Relaxed structures: SiO2

The amount of B in SiO2 was varied, by putting it in place of one Si atom in cells of 24 and 12 atoms. In each cell the atoms and the lattice relaxed.

B substituting for Si in SiO2 (P43212), 12.5% B, spin-polarized, relaxed in PBEsol (GPAW):
{"group": "C2", "cell": {"a": 15.222, "b": 6.991, "c": 6.967, "beta": 116.96}, "sites": [["B", "2a", 0, 0.8038, 0], ["O", "4c", 0.0205, 0.9298, 0.8573], ["O", "4c", 0.0373, 0.439, 0.3632], ["O", "4c", 0.0855, 0.6883, 0.1308], ["O", "4c", 0.0912, 0.1687, 0.6663], ["O", "4c", 0.151, 0.8068, 0.726], ["O", "4c", 0.1585, 0.3416, 0.1987], ["O", "4c", 0.2139, 0.0399, 0.0576], ["O", "4c", 0.2205, 0.5856, 0.5213], ["Si", "2b", 0, 0.3012, 0.5], ["Si", "4c", 0.119, 0.9865, 0.8302], ["Si", "4c", 0.1235, 0.5149, 0.3054], ["Si", "4c", 0.2497, 0.6964, 0.748]]}

B substituting for Si in SiO2 (P43212), 25% B, spin-polarized, relaxed in PBEsol (GPAW) (doubtful):
12
Lattice="4.8406 -0.0002 0.0231 -0.0002 4.8406 -0.0231 0.0317 -0.0317 6.5682" pbc="T T T"
B 0.937 0.937 0
O 4.355 1.108 0.318
O 1.789 1.237 1.14
Si 3.347 1.468 1.556
O 3.526 3.042 1.955
O 3.692 0.624 2.915
Si 3.934 3.903 3.284
O 0.655 3.66 3.654
O 3.074 3.495 4.613
Si 1.5 3.315 5.013
O 1.268 1.757 5.428
O 1.139 4.324 6.251
